Relaxed structures: SrCaH4

The amount of O in SrCaH4 was varied, by putting it in place of one H atom in cells of 24, 12 and 6 atoms. In each cell the atoms and the lattice relaxed.

SrCaH4 (P4/mmm), relaxed in PBEsol (VASP):
{"group": "P4/mmm", "cell": {"a": 3.943, "c": 5.604}, "sites": [["Ca", "1d", 0.5, 0.5, 0.5], ["H", "4i", 0, 0.5, 0.2635], ["Sr", "1a", 0, 0, 0]]}

SrCaH4 (P4/mmm), relaxed in PBE (CP2K):
{"group": "P4/mmm", "cell": {"a": 3.994, "c": 5.673}, "sites": [["Ca", "1d", 0.5, 0.5, 0.5], ["H", "4i", 0, 0.5, 0.2633], ["Sr", "1a", 0, 0, 0]]}

O substituting for H in SrCaH4 (P4/mmm), 6.25% O, relaxed in PBEsol (VASP):
24
Lattice="-7.8594 0 0 0 7.9075 0 -3.9297 -3.9538 -5.6052" pbc="T T T"
Sr -3.93 -0.001 -5.6
Sr -3.93 3.954 -5.6
Sr -7.859 -3.882 -5.539
Sr -7.859 -0.071 -5.539
O -7.859 -1.977 -4.135
H -3.93 -1.977 -4.137
H -9.886 0.094 -4.119
H -5.833 0.094 -4.119
H -7.859 1.977 -4.095
H -3.93 1.977 -4.123
H -9.886 3.859 -4.119
H -5.833 3.859 -4.119
Ca -9.69 -1.977 -2.879
Ca -6.028 -1.977 -2.879
Ca -5.89 1.977 -2.802
Ca -1.97 1.977 -2.802
H -3.93 1.977 -1.567
H -5.906 0.019 -1.491
H -1.953 0.019 -1.491
H -7.859 1.977 -1.471
H -5.906 3.935 -1.491
H -1.953 3.935 -1.491
H -3.93 5.931 -1.507
H -7.859 5.931 -1.359

O substituting for H in SrCaH4 (P4/mmm), 6.25% O, relaxed in PBE (CP2K):
24
Lattice="-7.9645 0 0 0 8.011 0 -3.9823 -4.0055 -5.6731" pbc="T T T"
Sr -3.982 0 -5.667
Sr -3.982 4.006 -5.667
Sr -7.965 -3.933 -5.607
Sr -7.965 -0.073 -5.607
O -7.965 -2.003 -4.186
H -3.982 -2.003 -4.191
H -10.019 0.099 -4.169
H -5.91 0.099 -4.169
H -3.982 2.003 -4.172
H -10.019 3.907 -4.169
H -5.91 3.907 -4.169
H -7.965 2.003 -4.143
Ca -9.82 -2.003 -2.913
Ca -6.109 -2.003 -2.913
Ca -5.967 2.003 -2.837
Ca -1.997 2.003 -2.837
H -3.982 2.003 -1.591
H -5.987 0.023 -1.507
H -1.978 0.023 -1.507
H -7.965 2.003 -1.489
H -5.987 3.982 -1.507
H -1.978 3.982 -1.507
H -3.982 6.008 -1.527
H -7.965 6.008 -1.37

O substituting for H in SrCaH4 (P4/mmm), 12.5% O, relaxed in PBEsol (VASP):
12
Lattice="-3.9499 3.9812 0 -3.9499 -3.9812 0 0 -3.9812 5.5726" pbc="T T T"
Sr -3.95 -3.879 0.069
Sr -3.95 -0.102 0.069
O -3.95 -1.991 1.46
H -5.925 0 1.501
H -1.975 0 1.501
H -3.95 1.991 1.503
Ca -5.758 -1.991 2.712
Ca -2.142 -1.991 2.712
H -3.95 -5.972 3.905
H -5.925 -3.981 4.081
H -1.975 -3.981 4.081
H -3.95 -1.991 4.268

O substituting for H in SrCaH4 (P4/mmm), 12.5% O, relaxed in PBE (CP2K):
12
Lattice="-4.0019 4.0306 0 -4.0019 -4.0306 0 0 -4.0306 5.6492" pbc="T T T"
Sr -4.002 -3.928 0.07
Sr -4.002 -0.102 0.07
O -4.002 -2.015 1.479
H -6.003 0 1.52
H -2.001 0 1.52
H -4.002 2.015 1.515
Ca -5.837 -2.015 2.75
Ca -2.167 -2.015 2.75
H -4.002 -6.046 3.967
H -6.003 -4.031 4.141
H -2.001 -4.031 4.141
H -4.002 -2.015 4.323
